Relaxed structures: MoW3S8

One point defect at a time was put into MoW3S8: S vacancy (site 2 of 4); W vacancy (site 1 of 2); W vacancy (site 2 of 2). The perfect cell has 24 atoms. Its lattice was held, and the atoms relaxed.

A neutral S vacancy (site 2 of 4) in MoW3S8 (Imm2), 24-atom cell, relaxed in PBE+D3(BJ):
23
Lattice="-6.3067 0 0 -3.1533 -5.4621 0 1.5767 2.731 12.1261" pbc="T T T"
S -7.883 -4.551 1.471
S -4.73 -4.55 1.47
S -6.306 -1.821 1.47
S -3.154 -1.821 1.47
Mo -6.307 -3.646 3.041
Mo -3.153 -3.646 3.041
W -4.73 -0.904 3.041
W -1.577 -0.904 3.037
S -6.31 -1.818 4.609
S -3.15 -1.818 4.61
S -4.73 0.911 4.61
S -1.577 0.907 4.61
S -6.314 -3.647 7.518
S -3.146 -3.647 7.518
S -4.73 -0.902 7.518
W -6.35 -1.796 9.087
W -3.11 -1.796 9.087
W -4.73 0.91 9.085
W -1.577 0.86 9.087
S -4.73 -0.944 10.644
S -3.125 1.837 10.644
S -0.028 1.837 10.644
S -1.577 -0.911 10.681

A neutral W vacancy (site 2 of 2) in MoW3S8 (Imm2), 24-atom cell, relaxed in PBE+D3(BJ):
23
Lattice="-6.3067 0 0 -3.1533 -5.4621 0 1.5767 2.731 12.1261" pbc="T T T"
S -7.898 -4.554 1.452
S -4.746 -4.552 1.463
S -6.315 -1.83 1.464
S -3.164 -1.825 1.458
Mo -6.322 -3.653 3.034
Mo -3.168 -3.65 3.028
W -4.74 -0.907 3.025
W -1.588 -0.91 3.028
S -6.313 -1.822 4.592
S -3.168 -1.827 4.598
S -4.75 0.905 4.602
S -1.59 0.904 4.601
S -1.6 -1.166 7.417
S -6.461 -3.612 7.487
S -4.733 -0.923 7.568
S -0.28 1.643 7.781
W -3.069 -1.883 9.073
W -6.335 -1.831 9.144
W -4.746 0.989 9.068
S -1.5 -0.694 10.5
S -4.667 -0.876 10.621
S -3.021 1.853 10.573
S 0.302 2.002 10.842
